Relaxed structures: In3GaS4Te2

In In3GaS4Te2, every In atom was replaced by Al or Sb. Each began in the structure of In3GaS4Te2, and the atoms and the lattice relaxed within its symmetry.

In3GaS4Te2 (Cm), relaxed in SOGGA (VASP):
{"group": "Cm", "cell": {"a": 13.355, "b": 3.95, "c": 11.656, "beta": 114.86}, "sites": [["Ga", "2a", 0.3505, 0.5, 0.9238], ["In", "2a", 0.1512, 0, 0.085], ["In", "2a", 0.1806, 0, 0.6008], ["In", "2a", 0.3347, 0.5, 0.4126], ["S", "2a", 0.1679, 0.5, 0.4614], ["S", "2a", 0.3287, 0, 0.2777], ["S", "2a", 0.3532, 0, 0.8062], ["S", "2a", 0.4842, 0.5, 0.1166], ["Te", "2a", 0.1512, 0.5, 0.9176], ["Te", "2a", 0.4979, 0.5, 0.6484]]}

In3GaS4Te2 (Cm), relaxed in HISS (our DFT code):
{"group": "Cm", "cell": {"a": 13.723, "b": 4.004, "c": 11.894, "beta": 115.56}, "sites": [["Ga", "2a", 0.1502, 0, 0.0783], ["In", "2a", 0.1656, 0, 0.5855], ["In", "2a", 0.3216, 0.5, 0.4021], ["In", "2a", 0.3486, 0.5, 0.9182], ["S", "2a", 0.013, 0, 0.8935], ["S", "2a", 0.1568, 0.5, 0.194], ["S", "2a", 0.1837, 0.5, 0.7179], ["S", "2a", 0.3218, 0, 0.5283], ["Te", "2a", 0.3397, 0, 0.0723], ["Te", "2a", 0.4992, 0.5, 0.3599]]}

In3GaS4Te2 (Cm), relaxed in LDA (CP2K):
{"group": "Cm", "cell": {"a": 13.236, "b": 3.939, "c": 11.515, "beta": 114.56}, "sites": [["Ga", "2a", 0.1508, 0, 0.0735], ["In", "2a", 0.1639, 0, 0.591], ["In", "2a", 0.3179, 0.5, 0.4019], ["In", "2a", 0.3501, 0.5, 0.9109], ["S", "2a", 0.0177, 0, 0.8778], ["S", "2a", 0.147, 0.5, 0.1923], ["S", "2a", 0.1668, 0.5, 0.7255], ["S", "2a", 0.3331, 0, 0.5442], ["Te", "2a", 0.0018, 0, 0.3533], ["Te", "2a", 0.3509, 0, 0.0795]]}

Al3GaS4Te2 (Cm), relaxed in SOGGA (VASP):
{"group": "Cm", "cell": {"a": 12.936, "b": 3.789, "c": 11.149, "beta": 115.84}, "sites": [["Al", "2a", 0.1516, 0, 0.0943], ["Al", "2a", 0.181, 0, 0.5897], ["Al", "2a", 0.3308, 0.5, 0.4125], ["Ga", "2a", 0.3476, 0.5, 0.92], ["S", "2a", 0.1782, 0.5, 0.4663], ["S", "2a", 0.318, 0, 0.2869], ["S", "2a", 0.3443, 0, 0.7901], ["S", "2a", 0.493, 0.5, 0.1212], ["Te", "2a", 0.0049, 0, 0.6343], ["Te", "2a", 0.1505, 0.5, 0.9348]]}

Al3GaS4Te2 (Cm), relaxed in HSE06 (our DFT code):
{"group": "Cm", "cell": {"a": 13.267, "b": 3.839, "c": 11.387, "beta": 116.5}, "sites": [["Al", "2a", 0.1517, 0, 0.0923], ["Al", "2a", 0.1804, 0, 0.588], ["Al", "2a", 0.33, 0.5, 0.4137], ["Ga", "2a", 0.3466, 0.5, 0.9191], ["S", "2a", 0.1859, 0.5, 0.4743], ["S", "2a", 0.3094, 0, 0.2897], ["S", "2a", 0.3369, 0, 0.7906], ["S", "2a", 0.4953, 0.5, 0.114], ["Te", "2a", 0.007, 0, 0.6261], ["Te", "2a", 0.1568, 0.5, 0.9421]]}

Al3GaS4Te2 (Cm), relaxed in HISS (our DFT code):
{"group": "Cm", "cell": {"a": 13.199, "b": 3.827, "c": 11.325, "beta": 116.36}, "sites": [["Al", "2a", 0.1516, 0, 0.0919], ["Al", "2a", 0.1805, 0, 0.5882], ["Al", "2a", 0.3302, 0.5, 0.4134], ["Ga", "2a", 0.3468, 0.5, 0.9186], ["S", "2a", 0.1869, 0.5, 0.4756], ["S", "2a", 0.3084, 0, 0.2897], ["S", "2a", 0.3364, 0, 0.7912], ["S", "2a", 0.4948, 0.5, 0.1128], ["Te", "2a", 0.0066, 0, 0.6258], ["Te", "2a", 0.1579, 0.5, 0.9428]]}

Al3GaS4Te2 (Cm), relaxed in LDA (CP2K):
{"group": "Cm", "cell": {"a": 12.859, "b": 3.779, "c": 11.026, "beta": 115.67}, "sites": [["Al", "2a", 0.1503, 0, 0.0957], ["Al", "2a", 0.1814, 0, 0.5879], ["Al", "2a", 0.332, 0.5, 0.4104], ["Ga", "2a", 0.347, 0.5, 0.9222], ["S", "2a", 0.1791, 0.5, 0.4641], ["S", "2a", 0.319, 0, 0.285], ["S", "2a", 0.3434, 0, 0.7904], ["S", "2a", 0.493, 0.5, 0.1251], ["Te", "2a", 0.0054, 0, 0.6318], ["Te", "2a", 0.1496, 0.5, 0.9374]]}

Sb3GaS4Te2 (Cm), unstable to distortion according to a learned potential, relaxed in r2SCAN (our DFT code):
{"group": "Cm", "cell": {"a": 12.683, "b": 3.715, "c": 15.508, "beta": 110.74}, "sites": [["Ga", "2a", 0.1158, 0, 0.0881], ["S", "2a", 0.1189, 0.5, 0.1735], ["S", "2a", 0.3015, 0.5, 0.6959], ["S", "2a", 0.3637, 0, 0.5186], ["S", "2a", 0.4931, 0.5, 0.9411], ["Sb", "2a", 0.2142, 0, 0.5878], ["Sb", "2a", 0.2879, 0.5, 0.3809], ["Sb", "2a", 0.3049, 0.5, 0.9439], ["Te", "2a", 0.3287, 0, 0.087], ["Te", "2a", 0.4713, 0.5, 0.3333]]}

Sb3GaS4Te2 (Cm), unstable to distortion according to a learned potential, relaxed in PBEsol (our DFT code):
{"group": "Cm", "cell": {"a": 12.296, "b": 3.685, "c": 14.814, "beta": 111.2}, "sites": [["Ga", "2a", 0.1236, 0, 0.0864], ["S", "2a", 0.1213, 0.5, 0.1777], ["S", "2a", 0.2884, 0.5, 0.7007], ["S", "2a", 0.3648, 0, 0.5229], ["S", "2a", 0.4961, 0.5, 0.9328], ["Sb", "2a", 0.2009, 0, 0.5846], ["Sb", "2a", 0.2827, 0.5, 0.3791], ["Sb", "2a", 0.3036, 0.5, 0.9414], ["Te", "2a", 0.3431, 0, 0.0962], ["Te", "2a", 0.4755, 0.5, 0.3281]]}

Sb3GaS4Te2 (Cm), unstable to distortion according to a learned potential, relaxed in SOGGA (VASP):
{"group": "Cm", "cell": {"a": 12.088, "b": 3.651, "c": 14.646, "beta": 111.11}, "sites": [["Ga", "2a", 0.1197, 0, 0.0874], ["S", "2a", 0.1202, 0.5, 0.1816], ["S", "2a", 0.2884, 0.5, 0.7005], ["S", "2a", 0.3766, 0, 0.5259], ["S", "2a", 0.4935, 0.5, 0.9323], ["Sb", "2a", 0.2041, 0, 0.5812], ["Sb", "2a", 0.2839, 0.5, 0.3815], ["Sb", "2a", 0.2962, 0.5, 0.9396], ["Te", "2a", 0.3418, 0, 0.0976], ["Te", "2a", 0.4756, 0.5, 0.3225]]}

Sb3GaS4Te2 (Cm), unstable to distortion according to a learned potential, relaxed in HSE06 (our DFT code):
{"group": "Cm", "cell": {"a": 12.771, "b": 3.701, "c": 15.681, "beta": 110.02}, "sites": [["Ga", "2a", 0.382, 0.5, 0.9103], ["S", "2a", 0.0024, 0, 0.0547], ["S", "2a", 0.142, 0.5, 0.4861], ["S", "2a", 0.2017, 0, 0.3097], ["S", "2a", 0.3792, 0, 0.8261], ["Sb", "2a", 0.1878, 0, 0.0501], ["Sb", "2a", 0.2152, 0, 0.6201], ["Sb", "2a", 0.2874, 0.5, 0.4148], ["Te", "2a", 0.0338, 0, 0.6671], ["Te", "2a", 0.1685, 0.5, 0.9109]]}

Sb3GaS4Te2 (Cm), unstable to distortion according to a learned potential, relaxed in HISS (our DFT code):
{"group": "Cm", "cell": {"a": 12.679, "b": 3.682, "c": 15.549, "beta": 109.77}, "sites": [["Ga", "2a", 0.1156, 0, 0.0894], ["S", "2a", 0.12, 0.5, 0.1734], ["S", "2a", 0.3004, 0.5, 0.6919], ["S", "2a", 0.3606, 0, 0.5156], ["S", "2a", 0.4967, 0.5, 0.9449], ["Sb", "2a", 0.2154, 0, 0.5872], ["Sb", "2a", 0.2865, 0.5, 0.3819], ["Sb", "2a", 0.3103, 0.5, 0.9474], ["Te", "2a", 0.3283, 0, 0.0861], ["Te", "2a", 0.4663, 0.5, 0.3322]]}

Sb3GaS4Te2 (Cm), unstable to distortion according to a learned potential, relaxed in LDA (CP2K):
{"group": "Cm", "cell": {"a": 12.085, "b": 3.675, "c": 14.645, "beta": 112.13}, "sites": [["Ga", "2a", 0.3811, 0.5, 0.9155], ["S", "2a", 0.0104, 0, 0.0719], ["S", "2a", 0.1297, 0.5, 0.4721], ["S", "2a", 0.2028, 0, 0.2944], ["S", "2a", 0.3802, 0, 0.8227], ["Sb", "2a", 0.2074, 0, 0.0654], ["Sb", "2a", 0.2126, 0, 0.6184], ["Sb", "2a", 0.2986, 0.5, 0.4125], ["Te", "2a", 0.016, 0, 0.6693], ["Te", "2a", 0.1612, 0.5, 0.9077]]}

Sb3GaS4Te2 (Cm), held on the lattice of In3GaS4Te2, relaxed in SOGGA (VASP):
{"group": "Cm", "cell": {"a": 13.354, "b": 3.95, "c": 11.656, "beta": 114.86}, "sites": [["Ga", "2a", 0.1371, 0, 0.0855], ["S", "2a", 0.0002, 0, 0.8906], ["S", "2a", 0.0595, 0.5, 0.7309], ["S", "2a", 0.1381, 0.5, 0.193], ["S", "2a", 0.3543, 0, 0.4355], ["Sb", "2a", 0.1517, 0, 0.6816], ["Sb", "2a", 0.3204, 0.5, 0.8941], ["Sb", "2a", 0.3777, 0.5, 0.3187], ["Te", "2a", 0.1173, 0, 0.4332], ["Te", "2a", 0.3438, 0, 0.0868]]}

Sb3GaS4Te2 (Cm), held on the lattice of In3GaS4Te2, relaxed in HSE06 (our DFT code):
{"group": "Cm", "cell": {"a": 13.819, "b": 4.027, "c": 11.98, "beta": 115.75}, "sites": [["Ga", "2a", 0.3644, 0.5, 0.9117], ["S", "2a", 0.0041, 0, 0.1008], ["S", "2a", 0.1501, 0.5, 0.5812], ["S", "2a", 0.3523, 0, 0.8085], ["S", "2a", 0.4447, 0, 0.2803], ["Sb", "2a", 0.1111, 0, 0.6784], ["Sb", "2a", 0.1757, 0, 0.0994], ["Sb", "2a", 0.3513, 0.5, 0.3142], ["Te", "2a", 0.163, 0.5, 0.9222], ["Te", "2a", 0.3833, 0.5, 0.5532]]}

Sb3GaS4Te2 (Cm), held on the lattice of In3GaS4Te2, relaxed in HISS (our DFT code):
{"group": "Cm", "cell": {"a": 13.723, "b": 4.004, "c": 11.899, "beta": 115.58}, "sites": [["Ga", "2a", 0.3658, 0.5, 0.9106], ["S", "2a", 0.0037, 0, 0.0999], ["S", "2a", 0.1485, 0.5, 0.5815], ["S", "2a", 0.3538, 0, 0.8087], ["S", "2a", 0.4467, 0, 0.2834], ["Sb", "2a", 0.1079, 0, 0.6767], ["Sb", "2a", 0.175, 0, 0.0984], ["Sb", "2a", 0.3523, 0.5, 0.3145], ["Te", "2a", 0.1639, 0.5, 0.9233], ["Te", "2a", 0.3823, 0.5, 0.5532]]}

Sb3GaS4Te2 (Cm), held on the lattice of In3GaS4Te2, relaxed in LDA (CP2K):
{"group": "Cm", "cell": {"a": 13.235, "b": 3.939, "c": 11.519, "beta": 114.58}, "sites": [["Ga", "2a", 0.1368, 0, 0.081], ["S", "2a", 0.0002, 0, 0.8838], ["S", "2a", 0.06, 0.5, 0.7338], ["S", "2a", 0.1311, 0.5, 0.1872], ["S", "2a", 0.3587, 0, 0.4491], ["Sb", "2a", 0.1529, 0, 0.6787], ["Sb", "2a", 0.3213, 0.5, 0.8937], ["Sb", "2a", 0.3774, 0.5, 0.3258], ["Te", "2a", 0.1168, 0, 0.4276], ["Te", "2a", 0.3449, 0, 0.0892]]}
